Relaxed structures: Ta3Mo2Rh

In Ta3Mo2Rh, every Ta atom was replaced by Ti, V or Nb. Each began in the structure of Ta3Mo2Rh, and the atoms and the lattice relaxed within its symmetry.

Ta3Mo2Rh (P4/mmm), relaxed in rev-vdW-DF2 (VASP):
{"group": "P4/mmm", "cell": {"a": 3.217, "c": 9.518}, "sites": [["Mo", "2h", 0.5, 0.5, 0.1711], ["Rh", "1d", 0.5, 0.5, 0.5], ["Ta", "1a", 0, 0, 0], ["Ta", "2g", 0, 0, 0.3306]]}

Ti3Mo2Rh (P4/mmm), relaxed in rev-vdW-DF2 (VASP):
{"group": "P4/mmm", "cell": {"a": 3.114, "c": 9.42}, "sites": [["Mo", "2h", 0.5, 0.5, 0.1678], ["Rh", "1d", 0.5, 0.5, 0.5], ["Ti", "1a", 0, 0, 0], ["Ti", "2g", 0, 0, 0.3331]]}

V3Mo2Rh (P4/mmm), relaxed in rev-vdW-DF2 (VASP):
{"group": "P4/mmm", "cell": {"a": 3.045, "c": 9.099}, "sites": [["Mo", "2h", 0.5, 0.5, 0.1697], ["Rh", "1d", 0.5, 0.5, 0.5], ["V", "1a", 0, 0, 0], ["V", "2g", 0, 0, 0.3278]]}

Nb3Mo2Rh (P4/mmm), relaxed in PBEsol (our DFT code):
{"group": "P4/mmm", "cell": {"a": 3.196, "c": 9.464}, "sites": [["Mo", "2h", 0.5, 0.5, 0.1709], ["Nb", "1a", 0, 0, 0], ["Nb", "2g", 0, 0, 0.3305], ["Rh", "1d", 0.5, 0.5, 0.5]]}

Nb3Mo2Rh (P4/mmm), relaxed in rev-vdW-DF2 (VASP):
{"group": "P4/mmm", "cell": {"a": 3.214, "c": 9.516}, "sites": [["Mo", "2h", 0.5, 0.5, 0.171], ["Nb", "1a", 0, 0, 0], ["Nb", "2g", 0, 0, 0.3305], ["Rh", "1d", 0.5, 0.5, 0.5]]}

V3Mo2Rh (P4/mmm), held on the lattice of Ta3Mo2Rh, relaxed in r2SCAN (our DFT code):
{"group": "P4/mmm", "cell": {"a": 3.216, "c": 9.531}, "sites": [["Mo", "2h", 0.5, 0.5, 0.17], ["Rh", "1d", 0.5, 0.5, 0.5], ["V", "1a", 0, 0, 0], ["V", "2g", 0, 0, 0.3254]]}

V3Mo2Rh (P4/mmm), held on the lattice of Ta3Mo2Rh, relaxed in PBEsol (our DFT code):
{"group": "P4/mmm", "cell": {"a": 3.198, "c": 9.462}, "sites": [["Mo", "2h", 0.5, 0.5, 0.1698], ["Rh", "1d", 0.5, 0.5, 0.5], ["V", "1a", 0, 0, 0], ["V", "2g", 0, 0, 0.3249]]}

V3Mo2Rh (P4/mmm), held on the lattice of Ta3Mo2Rh, relaxed in rev-vdW-DF2 (VASP):
{"group": "P4/mmm", "cell": {"a": 3.217, "c": 9.518}, "sites": [["Mo", "2h", 0.5, 0.5, 0.1698], ["Rh", "1d", 0.5, 0.5, 0.5], ["V", "1a", 0, 0, 0], ["V", "2g", 0, 0, 0.3247]]}
